Relaxed structures: ZrV4Ru5

Films of ZrV4Ru5 with (110) faces were cut to different thicknesses. Each has the bulk's composition, and bare surfaces. Indices refer to the conventional cell of the ordered crystal (P4/mmm). The in-plane lattice was held at the bulk's, and all atoms relaxed.

ZrV4Ru5 (P4/mmm), relaxed in r2SCAN+D3(BJ):
{"group": "P4/mmm", "cell": {"a": 2.963, "c": 15.958}, "sites": [["Ru", "1d", 0.5, 0.5, 0.5], ["Ru", "2h", 0.5, 0.5, 0.131], ["Ru", "2h", 0.5, 0.5, 0.3146], ["V", "2g", 0, 0, 0.2133], ["V", "2g", 0, 0, 0.4051], ["Zr", "1a", 0, 0, 0]]}

The (110) surface of ZrV4Ru5 (P4/mmm), 4.2 Å film, relaxed in r2SCAN:
20
Lattice="16.0369 0 0 0 4.2098 0 0 0 15.0914" pbc="T T F"
Zr 0 2.105 6.316
V 3.312 2.105 6.543
V 6.444 2.105 6.539
V 9.592 2.105 6.539
V 12.725 2.105 6.543
Ru 1.936 0 6.622
Ru 5 0 6.626
Ru 8.018 0 6.635
Ru 11.037 0 6.626
Ru 14.101 0 6.622
V 3.312 0 8.548
V 12.725 0 8.548
Ru 1.936 2.105 8.469
Ru 5 2.105 8.466
Ru 8.018 2.105 8.456
Ru 11.037 2.105 8.466
Ru 14.101 2.105 8.469
V 6.444 0 8.552
V 9.592 0 8.552
Zr 0 0 8.776

The (110) surface of ZrV4Ru5 (P4/mmm), 4.2 Å film, relaxed in PBEsol:
20
Lattice="15.9323 0 0 0 4.1831 0 0 0 15.0914" pbc="T T F"
Zr 0 2.092 6.325
V 3.291 2.092 6.549
V 6.405 2.092 6.539
V 9.528 2.092 6.539
V 12.642 2.092 6.549
Ru 1.908 0 6.625
Ru 4.961 0 6.629
Ru 7.966 0 6.637
Ru 10.972 0 6.629
Ru 14.024 0 6.625
V 3.291 0 8.543
V 12.642 0 8.543
Ru 1.908 2.092 8.466
Ru 4.961 2.092 8.462
Ru 7.966 2.092 8.455
Ru 10.972 2.092 8.462
Ru 14.024 2.092 8.466
V 6.405 0 8.553
V 9.528 0 8.553
Zr 0 0 8.766

The (110) surface of ZrV4Ru5 (P4/mmm), 4.2 Å film, relaxed in r2SCAN+D3(BJ):
20
Lattice="15.9592 0 0 0 4.1903 0 0 0 15.0914" pbc="T T F"
Zr 0 2.095 6.304
V 3.297 2.095 6.531
V 6.413 2.095 6.527
V 9.546 2.095 6.527
V 12.662 2.095 6.531
Ru 1.919 0 6.618
Ru 4.97 0 6.623
Ru 7.98 0 6.634
Ru 10.99 0 6.623
Ru 14.04 0 6.618
Ru 1.919 2.095 8.474
Ru 4.97 2.095 8.469
Ru 7.98 2.095 8.457
Ru 10.99 2.095 8.469
Ru 14.04 2.095 8.474
V 3.297 0 8.56
V 6.413 0 8.564
V 9.546 0 8.564
V 12.662 0 8.56
Zr 0 0 8.787

The (110) surface of ZrV4Ru5 (P4/mmm), 6.3 Å film, relaxed in r2SCAN:
30
Lattice="16.0369 0 0 0 4.2098 0 0 0 17.1828" pbc="T T F"
Zr 0 2.105 6.204
V 3.321 2.105 6.437
V 12.716 2.105 6.437
V 6.459 2.105 6.456
V 9.578 2.105 6.456
Ru 1.959 0 6.612
Ru 5.007 0 6.643
Ru 8.018 0 6.64
Ru 11.03 0 6.643
Ru 14.078 0 6.612
Zr 0 0 8.591
V 3.403 0 8.591
V 6.481 0 8.591
V 9.556 0 8.591
V 12.634 0 8.591
Ru 2.116 2.105 8.591
Ru 5.064 2.105 8.591
Ru 8.018 2.105 8.591
Ru 10.973 2.105 8.591
Ru 13.921 2.105 8.591
Ru 5.007 0 10.54
Ru 8.018 0 10.543
Ru 11.03 0 10.54
Ru 1.959 0 10.571
Ru 14.078 0 10.571
V 3.321 2.105 10.746
V 6.459 2.105 10.727
V 9.578 2.105 10.727
V 12.716 2.105 10.746
Zr 0 2.105 10.978

The (110) surface of ZrV4Ru5 (P4/mmm), 6.3 Å film, relaxed in PBEsol:
30
Lattice="15.9323 0 0 0 4.1831 0 0 0 17.1828" pbc="T T F"
Zr 0 2.092 6.229
V 3.307 2.092 6.465
V 6.424 2.092 6.482
V 9.508 2.092 6.482
V 12.625 2.092 6.465
Ru 1.942 0 6.619
Ru 4.964 0 6.643
Ru 7.966 0 6.637
Ru 10.969 0 6.643
Ru 13.99 0 6.619
Zr 0 0 8.591
V 3.372 0 8.591
V 6.434 0 8.591
V 9.498 0 8.591
V 12.56 0 8.591
Ru 2.034 2.092 8.591
Ru 4.992 2.092 8.591
Ru 7.966 2.092 8.591
Ru 10.94 2.092 8.591
Ru 13.898 2.092 8.591
Ru 4.964 0 10.54
Ru 7.966 0 10.546
Ru 10.969 0 10.54
Ru 1.942 0 10.564
Ru 13.99 0 10.564
V 3.307 2.092 10.718
V 6.424 2.092 10.701
V 9.508 2.092 10.701
V 12.625 2.092 10.718
Zr 0 2.092 10.954

The (110) surface of ZrV4Ru5 (P4/mmm), 6.3 Å film, relaxed in r2SCAN+D3(BJ):
30
Lattice="15.9592 0 0 0 4.1903 0 0 0 17.1828" pbc="T T F"
Zr 0 2.095 6.185
V 3.305 2.095 6.432
V 6.428 2.095 6.45
V 9.531 2.095 6.45
V 12.654 2.095 6.432
Ru 1.942 0 6.604
Ru 4.976 0 6.639
Ru 7.98 0 6.636
Ru 10.983 0 6.639
Ru 14.018 0 6.604
Zr 0 0 8.591
V 3.38 0 8.591
V 6.447 0 8.591
V 9.512 0 8.591
V 12.579 0 8.591
Ru 2.081 2.095 8.591
Ru 5.028 2.095 8.591
Ru 7.98 2.095 8.591
Ru 10.931 2.095 8.591
Ru 13.878 2.095 8.591
Ru 4.976 0 10.543
Ru 7.98 0 10.547
Ru 10.983 0 10.543
Ru 1.942 0 10.579
Ru 14.018 0 10.579
V 6.428 2.095 10.733
V 9.531 2.095 10.733
V 3.305 2.095 10.75
V 12.654 2.095 10.75
Zr 0 2.095 10.997

The (110) surface of ZrV4Ru5 (P4/mmm), 8.4 Å film, relaxed in r2SCAN:
40
Lattice="16.0369 0 0 0 4.2098 0 0 0 19.2743" pbc="T T F"
Zr 0 2.105 6.256
V 3.342 2.105 6.415
V 6.472 2.105 6.419
V 9.565 2.105 6.419
V 12.695 2.105 6.415
Ru 1.993 0 6.602
Ru 5.047 0 6.636
Ru 8.018 0 6.641
Ru 10.99 0 6.636
Ru 14.044 0 6.602
V 3.406 0 8.525
V 6.478 0 8.543
V 9.559 0 8.543
V 12.63 0 8.525
Zr 0 0 8.577
Ru 2.116 2.105 8.578
Ru 5.052 2.105 8.588
Ru 8.018 2.105 8.57
Ru 10.984 2.105 8.588
Ru 13.921 2.105 8.578
Ru 2.116 0 10.696
Ru 5.052 0 10.687
Ru 8.018 0 10.705
Ru 10.984 0 10.687
Ru 13.921 0 10.696
Zr 0 2.105 10.697
V 3.406 2.105 10.749
V 6.478 2.105 10.731
V 9.559 2.105 10.731
V 12.63 2.105 10.749
Ru 5.047 2.105 12.638
Ru 8.018 2.105 12.633
Ru 10.99 2.105 12.638
Ru 1.993 2.105 12.672
Ru 14.044 2.105 12.672
V 3.342 0 12.859
V 6.472 0 12.855
V 9.565 0 12.855
V 12.695 0 12.859
Zr 0 0 13.019

The (110) surface of ZrV4Ru5 (P4/mmm), 8.4 Å film, relaxed in PBEsol:
40
Lattice="15.9323 0 0 0 4.1831 0 0 0 19.2743" pbc="T T F"
Zr 0 2.092 6.336
V 6.437 2.092 6.442
V 9.495 2.092 6.442
V 3.35 2.092 6.452
V 12.582 2.092 6.452
Ru 1.987 0 6.612
Ru 5.007 0 6.64
Ru 7.966 0 6.644
Ru 10.926 0 6.64
Ru 13.945 0 6.612
V 3.385 0 8.538
V 12.548 0 8.538
Zr 0 0 8.595
V 6.438 0 8.559
V 9.495 0 8.559
Ru 2.082 2.092 8.587
Ru 5.007 2.092 8.589
Ru 7.966 2.092 8.571
Ru 10.925 2.092 8.589
Ru 13.851 2.092 8.587
Ru 2.082 0 10.687
Ru 5.007 0 10.686
Ru 7.966 0 10.703
Ru 10.925 0 10.686
Ru 13.851 0 10.687
Zr 0 2.092 10.68
V 3.385 2.092 10.736
V 6.438 2.092 10.715
V 9.495 2.092 10.715
V 12.548 2.092 10.736
Ru 5.007 2.092 12.634
Ru 7.966 2.092 12.63
Ru 10.926 2.092 12.634
Ru 1.987 2.092 12.662
Ru 13.945 2.092 12.662
V 3.35 0 12.823
V 6.437 0 12.832
V 9.495 0 12.832
V 12.582 0 12.823
Zr 0 0 12.938

The (110) surface of ZrV4Ru5 (P4/mmm), 8.4 Å film, relaxed in r2SCAN+D3(BJ):
40
Lattice="15.9592 0 0 0 4.1903 0 0 0 19.2743" pbc="T T F"
Zr 0 2.095 6.232
V 3.33 2.095 6.41
V 6.442 2.095 6.416
V 9.517 2.095 6.416
V 12.629 2.095 6.41
Ru 1.974 0 6.598
Ru 5.015 0 6.636
Ru 7.98 0 6.638
Ru 10.944 0 6.636
Ru 13.985 0 6.598
V 3.385 0 8.528
V 6.446 0 8.546
V 9.514 0 8.546
V 12.574 0 8.528
Zr 0 0 8.57
Ru 2.092 2.095 8.579
Ru 5.02 2.095 8.591
Ru 7.98 2.095 8.574
Ru 10.94 2.095 8.591
Ru 13.868 2.095 8.579
Ru 2.092 0 10.695
Ru 5.02 0 10.683
Ru 7.98 0 10.701
Ru 10.94 0 10.683
Ru 13.868 0 10.695
Zr 0 2.095 10.705
V 3.385 2.095 10.746
V 6.446 2.095 10.728
V 9.514 2.095 10.728
V 12.574 2.095 10.746
Ru 5.015 2.095 12.639
Ru 7.98 2.095 12.636
Ru 10.944 2.095 12.639
Ru 1.974 2.095 12.677
Ru 13.985 2.095 12.677
V 3.33 0 12.865
V 6.442 0 12.858
V 9.517 0 12.858
V 12.629 0 12.865
Zr 0 0 13.042
